Relaxed structures: Sr4Mg3

One point defect at a time was put into Sr4Mg3: Sr vacancy (8-fold site); O interstitial. The perfect cell has 42 atoms. Its lattice was held, and the atoms relaxed.

Sr4Mg3 (P6/mmm), relaxed in r2SCAN:
{"group": "P6/mmm", "cell": {"a": 6.732, "c": 7.133}, "sites": [["Mg", "3g", 0, 0.5, 0.5], ["Sr", "2c", "1/3", "2/3", 0], ["Sr", "2e", 0, 0, 0.2596]]}

Sr4Mg3 (P6/mmm), relaxed in PBEsol:
{"group": "P6/mmm", "cell": {"a": 6.608, "c": 7.034}, "sites": [["Mg", "3g", 0, 0.5, 0.5], ["Sr", "2c", "1/3", "2/3", 0], ["Sr", "2e", 0, 0, 0.2576]]}

A neutral Sr vacancy (8-fold site) in Sr4Mg3 (P6/mmm), 42-atom cell, relaxed in r2SCAN:
{"group": "P6mm", "cell": {"a": 11.661, "c": 14.265}, "sites": [["Mg", "3c", 0, 0.5, 0.2486], ["Mg", "3c", 0, 0.5, 0.7517], ["Mg", "6e", 0.1656, 0.3313, 0.7546], ["Mg", "6e", 0.1718, 0.3437, 0.2485], ["Sr", "1a", 0, 0, 0.3239], ["Sr", "1a", 0, 0, 0.6263], ["Sr", "1a", 0, 0, 0.8892], ["Sr", "2b", "1/3", "2/3", 0.1292], ["Sr", "2b", "1/3", "2/3", 0.3715], ["Sr", "2b", "1/3", "2/3", 0.631], ["Sr", "2b", "1/3", "2/3", 0.8721], ["Sr", "6d", 0, 0.3318, 0.4971], ["Sr", "6d", 0, 0.3341, 0.0036]]}

A neutral Sr vacancy (8-fold site) in Sr4Mg3 (P6/mmm), 42-atom cell, relaxed in PBEsol:
{"group": "P6mm", "cell": {"a": 11.445, "c": 14.069}, "sites": [["Mg", "3c", 0, 0.5, 0.2484], ["Mg", "3c", 0, 0.5, 0.7511], ["Mg", "6e", 0.1656, 0.3312, 0.7548], ["Mg", "6e", 0.1709, 0.3418, 0.2475], ["Sr", "1a", 0, 0, 0.3314], ["Sr", "1a", 0, 0, 0.6272], ["Sr", "1a", 0, 0, 0.8929], ["Sr", "2b", "1/3", "2/3", 0.1281], ["Sr", "2b", "1/3", "2/3", 0.3716], ["Sr", "2b", "1/3", "2/3", 0.63], ["Sr", "2b", "1/3", "2/3", 0.8728], ["Sr", "6d", 0, 0.3322, 0.4974], ["Sr", "6d", 0, 0.3344, 0.0029]]}

A neutral O interstitial in Sr4Mg3 (P6/mmm), 42-atom cell, relaxed in r2SCAN:
{"group": "Amm2", "cell": {"a": 14.265, "b": 11.661, "c": 20.197}, "sites": [["Mg", "4c", 0.2456, 0, 0.1666], ["Mg", "4c", 0.2502, 0, 0.4999], ["Mg", "4c", 0.2622, 0, 0.8312], ["Mg", "8f", 0.2461, 0.2493, 0.0827], ["Mg", "8f", 0.2488, 0.2494, 0.7505], ["Mg", "8f", 0.253, 0.2486, 0.4163], ["O", "2a", 0, 0, 0.9162], ["Sr", "4c", 0.1243, 0, 0.9912], ["Sr", "4c", 0.1295, 0, 0.3357], ["Sr", "4c", 0.1299, 0, 0.6679], ["Sr", "4c", 0.3685, 0, 0.0011], ["Sr", "4c", 0.3702, 0, 0.3314], ["Sr", "4c", 0.3704, 0, 0.6641], ["Sr", "4d", 0, 0.1552, 0.8408], ["Sr", "4d", 0, 0.1639, 0.5032], ["Sr", "4d", 0, 0.1674, 0.1701], ["Sr", "4e", 0.5, 0.1666, 0.8327], ["Sr", "4e", 0.5, 0.167, 0.4985], ["Sr", "4e", 0.5, 0.1671, 0.1657]]}

A neutral O interstitial in Sr4Mg3 (P6/mmm), 42-atom cell, relaxed in PBEsol:
{"group": "Amm2", "cell": {"a": 14.069, "b": 11.445, "c": 19.823}, "sites": [["Mg", "4c", 0.2462, 0, 0.1666], ["Mg", "4c", 0.2505, 0, 0.5], ["Mg", "4c", 0.2605, 0, 0.8314], ["Mg", "8f", 0.2466, 0.2492, 0.0828], ["Mg", "8f", 0.2483, 0.2497, 0.7503], ["Mg", "8f", 0.2526, 0.2489, 0.4164], ["O", "2a", 0, 0, 0.916], ["Sr", "4c", 0.1244, 0, 0.9925], ["Sr", "4c", 0.1287, 0, 0.3355], ["Sr", "4c", 0.1289, 0, 0.6673], ["Sr", "4c", 0.3702, 0, 0.0009], ["Sr", "4c", 0.3711, 0, 0.3317], ["Sr", "4c", 0.3712, 0, 0.6645], ["Sr", "4d", 0, 0.1566, 0.84], ["Sr", "4d", 0, 0.1643, 0.5029], ["Sr", "4d", 0, 0.1672, 0.1697], ["Sr", "4e", 0.5, 0.1667, 0.8327], ["Sr", "4e", 0.5, 0.1668, 0.4988], ["Sr", "4e", 0.5, 0.167, 0.1658]]}
